Crystal record: ZrHf3Si2Ge2 (Pmm2)

ZrHf3Si2Ge2 was built from ZrTi3Si2Ge2 (Pmm2; itself made from TiSi by substitution) by replacing Ti by Hf.

Method
We optimised the atoms and lattice with plane-wave PBEsol in GPAW, keeping the symmetry. For comparison we relaxed it with the machine-learned potential PET-OMat-S.

Computing times, on virtual CPUs of a shared server
Method | k-points | One run
PBEsol (GPAW) | 9×5×8 | 5.3 min on 2 CPUs
r2SCAN (VASP) | 9×5×8 | not given
PET-OMat-S | n/a | under 1 s on 1 CPU
One run is the wall time to compute the 8-atom cell from scratch, at fixed geometry with those k-points, plus any analysis of its bands, orbitals and charges, which differs between methods.

A machine-learned potential finds that this structure, once disturbed, distorts and gains at least 251 meV per atom. The density of states is a broadened average over interpolated bands, and can be 20% or more from the value at the Fermi level itself.

Properties
Property | PBEsol | PET-OMat-S
Formation energy (eV/atom) | −0.562 | −0.494
Volume per atom (Å³) | 17.87 | 18.47
Density of states at E_F (states/eV per atom) | 0.42 | n/a

It has no band gap in PBEsol.

Stability
At 0 K, PET-OMat-S finds it unstable, with imaginary vibration at the zone centre (down to 51i cm⁻¹).

Structure
The crystal is orthorhombic (Pmm2). Its primitive cell in POSCAR format:
ZrHf3Si2Ge2
1.0
3.8945 0 0
0 7.5527 0
0 0 4.8596
Si Hf Ge Zr
2 3 2 1
Direct
0 0.7506 0.5471
0 0.2494 0.5471
0.5 0.5 0.5202
0.5 0 0.5834
0 0 0.0857
0.5 0.2492 0.0529
0.5 0.7508 0.0529
0 0.5 0.0167